Relaxed structures: Sn2Si3Ge5

Biaxial strain was applied to Sn2Si3Ge5 in the (100) plane. Positive strain is tensile. Indices refer to the conventional cell of the ordered crystal (Cm). The atoms and the rest of the lattice relaxed, so that the only stress is the imposed one.

Sn2Si3Ge5 (Cm), relaxed in PBEsol (GPAW):
{"group": "Cm", "cell": {"a": 13.553, "b": 4.074, "c": 9.985, "beta": 119.44}, "sites": [["Ge", "2a", 0.0999, 0.5, 0.4023], ["Ge", "2a", 0.1857, 0, 0.0229], ["Ge", "2a", 0.2945, 0.5, 0.4469], ["Ge", "2a", 0.3965, 0, 0.8681], ["Ge", "2a", 0.4988, 0.5, 0.0096], ["Si", "2a", 0.0103, 0, 0.2587], ["Si", "2a", 0.1113, 0.5, 0.6522], ["Si", "2a", 0.1968, 0, 0.7894], ["Sn", "2a", 0.2994, 0.5, 0.1883], ["Sn", "2a", 0.4068, 0, 0.6115]]}

Sn2Si3Ge5 (Cm), -1.2% biaxial strain in the (100) plane, relaxed in PBEsol (GPAW):
{"group": "Cm", "cell": {"a": 13.561, "b": 4.025, "c": 9.865, "beta": 118.76}, "sites": [["Ge", "2a", 0.1003, 0.5, 0.4022], ["Ge", "2a", 0.1851, 0, 0.0231], ["Ge", "2a", 0.2939, 0.5, 0.4468], ["Ge", "2a", 0.3959, 0, 0.8682], ["Ge", "2a", 0.4988, 0.5, 0.0093], ["Si", "2a", 0.01, 0, 0.259], ["Si", "2a", 0.1111, 0.5, 0.6525], ["Si", "2a", 0.1973, 0, 0.7893], ["Sn", "2a", 0.3001, 0.5, 0.1881], ["Sn", "2a", 0.4074, 0, 0.6114]]}

Sn2Si3Ge5 (Cm), +1.2% biaxial strain in the (100) plane, relaxed in PBEsol (GPAW):
{"group": "Cm", "cell": {"a": 13.551, "b": 4.122, "c": 10.105, "beta": 120.09}, "sites": [["Ge", "2a", 0.0996, 0.5, 0.4025], ["Ge", "2a", 0.1863, 0, 0.0228], ["Ge", "2a", 0.295, 0.5, 0.4469], ["Ge", "2a", 0.3971, 0, 0.8681], ["Ge", "2a", 0.4988, 0.5, 0.0099], ["Si", "2a", 0.0107, 0, 0.2584], ["Si", "2a", 0.1114, 0.5, 0.6519], ["Si", "2a", 0.1963, 0, 0.7894], ["Sn", "2a", 0.2987, 0.5, 0.1885], ["Sn", "2a", 0.4062, 0, 0.6116]]}

Sn2Si3Ge5 (Cm), +2.4% biaxial strain in the (100) plane, relaxed in PBEsol (GPAW):
{"group": "Cm", "cell": {"a": 13.551, "b": 4.171, "c": 10.225, "beta": 120.71}, "sites": [["Ge", "2a", 0.0992, 0.5, 0.4025], ["Ge", "2a", 0.1868, 0, 0.0227], ["Ge", "2a", 0.2956, 0.5, 0.447], ["Ge", "2a", 0.3977, 0, 0.8681], ["Ge", "2a", 0.4987, 0.5, 0.0102], ["Si", "2a", 0.011, 0, 0.2582], ["Si", "2a", 0.1116, 0.5, 0.6517], ["Si", "2a", 0.1958, 0, 0.7894], ["Sn", "2a", 0.298, 0.5, 0.1886], ["Sn", "2a", 0.4056, 0, 0.6117]]}

Sn2Si3Ge5 (Cm), +2.4% biaxial strain in the (100) plane, other dimensions held, relaxed in PBEsol (GPAW):
{"group": "Cm", "cell": {"a": 13.633, "b": 4.171, "c": 10.225, "beta": 120.02}, "sites": [["Ge", "2a", 0.0995, 0.5, 0.4026], ["Ge", "2a", 0.1869, 0, 0.0234], ["Ge", "2a", 0.2953, 0.5, 0.4471], ["Ge", "2a", 0.3973, 0, 0.8677], ["Ge", "2a", 0.4986, 0.5, 0.0098], ["Si", "2a", 0.0107, 0, 0.2582], ["Si", "2a", 0.1115, 0.5, 0.652], ["Si", "2a", 0.1963, 0, 0.7898], ["Sn", "2a", 0.2984, 0.5, 0.1886], ["Sn", "2a", 0.4056, 0, 0.611]]}
